Relaxed structures: AgCuS

The amount of Mn in AgCuS was varied, by putting it in place of one Cu atom in cells of 24 and 12 atoms. In each cell the atoms and the lattice relaxed.

Mn substituting for Cu in AgCuS (Pnma), 12.5% Mn, spin-polarized, relaxed in PBE (VASP):
24
Lattice="0.2107 3.9817 6.7075 0.2107 -3.9817 6.7075 8.7195 0 0.2635" pbc="T T T"
Ag 8.71 0.981 2.424
S 2.412 0.928 2.807
S 6.461 -0.995 4.157
Ag 8.772 -0.995 4.998
Cu 2.281 -2.981 5.092
Cu 2.281 0.99 5.092
Cu 6.753 1.008 5.193
Ag 4.483 2.986 5.349
Ag 4.477 -0.995 5.629
S 2.049 -0.995 6.158
S 2.199 2.986 6.155
S 7.019 -3.028 7.486
S 7.019 1.037 7.486
Ag 4.715 -2.496 8.228
Ag 4.715 0.506 8.228
Cu 2.296 2.986 8.412
Mn 2.328 -0.995 8.526
Cu 7.021 -0.995 8.5
Cu 6.869 2.986 8.579
Ag 8.921 1.01 9.131
S 2.623 1.063 9.514
S 6.788 -0.995 10.832
Ag 0.466 -0.995 11.234
Cu 6.964 0.983 11.9

Mn substituting for Cu in AgCuS (Pnma), 25% Mn, spin-polarized, relaxed in PBE (VASP):
12
Lattice="0 3.9609 0 0.3134 0 6.704 8.9472 0 0.3846" pbc="T T T"
S 7.231 0.99 0.995
Mn 2.385 2.971 1.341
Ag 4.818 0.99 1.504
Cu 6.935 2.971 2.059
S 2.577 0.99 2.558
Ag 8.996 0.99 2.807
S 6.593 2.971 4.352
Cu 2.16 0.99 4.78
Ag 8.918 2.971 5.138
Cu 6.904 0.99 5.445
S 2.192 2.971 5.796
Ag 4.805 2.971 6.142
